RhCo3Ni2Pt6 (I4/mmm)

RhCo3Ni2Pt6 was derived from RhCo3Ni2Al6 (I4/mmm; itself made from NiAl by substitution) by replacing Al by Pt.

Method
Our DFT code relaxed the cell in PBEsol, with our DFT code's soft PAW datasets, plane waves to 420 eV, Gaussian smearing of 0.1 eV. A copy was also relaxed with the hybrid HSE06 (our DFT code) and the machine-learned potential MACE-MPA-0.

Computing times, on virtual CPUs of a shared AMD EPYC server
Method | k-points | One run
PBEsol (our DFT code) | 7×7×7 | 2.1 min on 1 CPU
mBEEF (VASP) | 7×7×7 | not given
r2SCAN (our DFT code) | 7×7×7 | 2.1 min on 2 CPUs
HSE06 (our DFT code) | 7×7×7 | 3 min on 16 CPUs
HISS (our DFT code) | 7×7×7 | 3.6 min on 16 CPUs
MACE-MPA-0 | n/a | under 1 s on 1 CPU
PBEsol+DMFT (w2dynamics) | 10×10×10 | not given
One run is the wall time to compute the 12-atom cell from scratch, at fixed geometry with those k-points, plus any analysis of its bands, orbitals and charges, which differs between methods. DMFT's k-points and times are for primitive cells, which can have fewer atoms, and one run covers its bands and all the iterations of its loop.

The cell's proportions changed by 39% as it relaxed. HSE06 tends to make a metal's bands too wide and its moments too large, so a GGA is often nearer to measurement. The density of states is a broadened average over interpolated bands, and can be 20% or more from the value at the Fermi level itself. Bulk RhCo3Ni2Pt6 was computed with parallel spins. At its relaxed geometry under PBEsol, the lower of two antiparallel starts ends within 15 meV per magnetic atom, so the true order is left open.

Structure
data_RhCo3Ni2Pt6
_symmetry_space_group_name_H-M 'I4/mmm'
_symmetry_Int_Tables_number 139
_cell_length_a 3.777
_cell_length_b 3.777
_cell_length_c 22.116
_cell_angle_alpha 90
_cell_angle_beta 90
_cell_angle_gamma 90
loop_
_atom_site_label
_atom_site_fract_x
_atom_site_fract_y
_atom_site_fract_z
Pt1 0 0.5 0.086
Pt2 0 0.5 0.25
Co1 0 0 0.3313
Co2 0 0 0.5
Ni1 0 0 0.1678
Rh1 0 0 0

Stability
At 0 K, r2SCAN in our DFT code finds no imaginary vibration at the zone centre.

Properties
Property | PBEsol | HSE06 | MACE-MPA-0
Formation energy (eV/atom) | −0.064 | n/a | −0.075
Spin moment per atom (μB) | 0.75 | 1.03 | n/a
Volume per atom (Å³) | 13.14 | n/a | 13.79
Bulk modulus (GPa) | 257 | n/a | 237
Density of states within 0.4 eV of E_F (states/eV per atom) | 1.33 | 0.40 | n/a
Shear modulus (GPa) | 120 | n/a | 101

It has no band gap in PBEsol, and the states at the Fermi level are mainly Co d and Pt d. It has none in HSE06 either. Dynamical mean-field theory (PBEsol+DMFT in w2dynamics; U = 7.3 eV and J = 0.88 eV on Co d; U = 8.5 eV and J = 0.93 eV on Ni d; U = 4.5 eV and J = 0.67 eV on Rh d) describes the paramagnet at 600 K. Such results depend on U and J. The paramagnet is a metal whose quasiparticles are damped, so its mass enhancement is rough. It has a mass enhancement of 2.6 and unscreened d moments of up to 1.5 μB.